Relaxed structures: Ti3S2Se3Te

Shear strain was applied to Ti3S2Se3Te between [11-20] and [1-100]. The strain is the decrease of the right angle between them, in hundredths of a radian. Indices refer to the conventional cell of the ordered crystal (P3m1). Only the atoms relaxed in the strained cells.

Ti3S2Se3Te (P3m1), relaxed in r2SCAN+rVV10 (our DFT code):
{"group": "P3m1", "cell": {"a": 3.529, "c": 18.311}, "sites": [["S", "1c", "2/3", "1/3", 0.2528], ["S", "1c", "2/3", "1/3", 0.9315], ["Se", "1b", "1/3", "2/3", 0.0891], ["Se", "1b", "1/3", "2/3", 0.4101], ["Se", "1c", "2/3", "1/3", 0.5756], ["Te", "1b", "1/3", "2/3", 0.7577], ["Ti", "1a", 0, 0, 0.0037], ["Ti", "1a", 0, 0, 0.3243], ["Ti", "1a", 0, 0, 0.6553]]}

Ti3S2Se3Te (P3m1), relaxed in LDA (CP2K):
{"group": "P3m1", "cell": {"a": 3.435, "c": 17.703}, "sites": [["S", "1c", "2/3", "1/3", 0.2487], ["S", "1c", "2/3", "1/3", 0.9287], ["Se", "1b", "1/3", "2/3", 0.0933], ["Se", "1b", "1/3", "2/3", 0.413], ["Se", "1c", "2/3", "1/3", 0.5717], ["Te", "1b", "1/3", "2/3", 0.7621], ["Ti", "1a", 0, 0, 0.0039], ["Ti", "1a", 0, 0, 0.3233], ["Ti", "1a", 0, 0, 0.6554]]}

Ti3S2Se3Te (P3m1), +1.8% shear strain between [11-20] and [1-100], relaxed in r2SCAN+rVV10 (our DFT code):
9
Lattice="1.7371 -3.0405 0 -3.5292 -0.0318 0 0 0 -18.3108" pbc="T T T"
S -0.025 -2.037 -17.057
Te -1.766 -1.035 -13.873
Ti -3.523 -0.032 -11.999
Se -0.025 -2.038 -10.54
Se -1.773 -1.035 -7.509
Ti -3.528 -0.032 -5.938
S -0.029 -2.038 -4.628
Se -1.769 -1.034 -1.632
Ti -3.526 -0.032 -0.068

Ti3S2Se3Te (P3m1), +1.8% shear strain between [11-20] and [1-100], relaxed in rVV10 (our DFT code):
9
Lattice="1.7535 -3.0692 0 -3.5625 -0.0321 0 0 0 -18.3455" pbc="T T T"
S -0.021 -2.057 -17.074
Te -1.786 -1.044 -13.934
Ti -3.56 -0.032 -12.024
Se -0.029 -2.056 -10.539
Se -1.787 -1.044 -7.543
Ti -0.001 0 -5.931
S -0.028 -2.057 -4.615
Se -1.781 -1.045 -1.663
Ti -3.559 -0.033 -0.058

Ti3S2Se3Te (P3m1), +1.8% shear strain between [11-20] and [1-100], relaxed in LDA (CP2K):
9
Lattice="1.6909 -2.9597 0 -3.4354 -0.0309 0 0 0 -17.7037" pbc="T T T"
S -0.017 -1.984 -16.443
Te -1.725 -1.007 -13.493
Ti -0.004 0 -11.603
Se -0.032 -1.983 -10.122
Se -1.724 -1.008 -7.31
Ti 1.688 -2.959 -5.722
S -0.029 -1.984 -4.401
Se -1.712 -1.008 -1.652
Ti -1.733 -2.99 -0.07

Ti3S2Se3Te (P3m1), +3.6% shear strain between [11-20] and [1-100], relaxed in r2SCAN+rVV10 (our DFT code):
9
Lattice="1.7096 -3.0246 0 -3.5292 -0.0635 0 0 0 -18.3108" pbc="T T T"
S -0.048 -2.036 -17.057
Te -1.771 -1.051 -13.874
Ti -3.521 -0.064 -11.999
Se -0.054 -2.037 -10.54
Se -1.779 -1.051 -7.509
Ti -3.527 -0.065 -5.937
S -0.056 -2.037 -4.628
Se -1.77 -1.05 -1.632
Ti -3.522 -0.064 -0.067

Ti3S2Se3Te (P3m1), +3.6% shear strain between [11-20] and [1-100], relaxed in rVV10 (our DFT code):
9
Lattice="1.7257 -3.0531 0 -3.5625 -0.0641 0 0 0 -18.3455" pbc="T T T"
S -0.042 -2.056 -17.075
Te -1.789 -1.059 -13.937
Ti -3.557 -0.065 -12.024
Se -0.056 -2.055 -10.538
Se -1.797 -1.06 -7.542
Ti -0.003 -0.002 -5.93
S -0.058 -2.057 -4.614
Se -1.78 -1.06 -1.663
Ti -3.552 -0.066 -0.059

Ti3S2Se3Te (P3m1), +3.6% shear strain between [11-20] and [1-100], relaxed in LDA (CP2K):
9
Lattice="1.6641 -2.9442 0 -3.4354 -0.0618 0 0 0 -17.7037" pbc="T T T"
S -0.038 -1.983 -16.444
Te -1.725 -1.021 -13.494
Ti -0.001 -0.002 -11.601
Se -0.056 -1.982 -10.119
Se -1.73 -1.027 -7.31
Ti 1.656 -2.942 -5.722
S -0.058 -1.986 -4.401
Se -1.711 -1.024 -1.653
Ti -1.757 -3.002 -0.071

Ti3S2Se3Te (P3m1), +5.4% shear strain between [11-20] and [1-100], relaxed in r2SCAN+rVV10 (our DFT code):
9
Lattice="1.6821 -3.0087 0 -3.5292 -0.0953 0 0 0 -18.3108" pbc="T T T"
S -0.07 -2.035 -17.056
Te -1.774 -1.065 -13.876
Ti -3.519 -0.098 -11.998
Se -0.082 -2.036 -10.54
Se -1.784 -1.067 -7.509
Ti 0.002 -0.003 -5.936
S -0.083 -2.037 -4.627
Se -1.77 -1.065 -1.633
Ti -3.518 -0.097 -0.067

Ti3S2Se3Te (P3m1), +5.4% shear strain between [11-20] and [1-100], relaxed in rVV10 (our DFT code):
9
Lattice="1.6979 -3.0371 0 -3.5625 -0.0962 0 0 0 -18.3455" pbc="T T T"
S -0.064 -2.055 -17.076
Te -1.794 -1.072 -13.939
Ti -3.554 -0.101 -12.023
Se -0.084 -2.053 -10.537
Se -1.807 -1.077 -7.542
Ti -0.002 -0.003 -5.929
S -0.088 -2.056 -4.614
Se -1.781 -1.076 -1.665
Ti -3.544 -0.098 -0.059

Ti3S2Se3Te (P3m1), +5.4% shear strain between [11-20] and [1-100], relaxed in LDA (CP2K):
9
Lattice="1.6374 -2.9288 0 -3.4354 -0.0928 0 0 0 -17.7037" pbc="T T T"
S -0.06 -1.98 -16.444
Te -1.729 -1.034 -13.498
Ti 0.001 -0.006 -11.6
Se -0.083 -1.98 -10.117
Se -1.738 -1.041 -7.309
Ti -0.006 -0.004 -5.72
S -0.087 -1.985 -4.4
Se -1.711 -1.036 -1.655
Ti -3.416 -0.092 -0.072
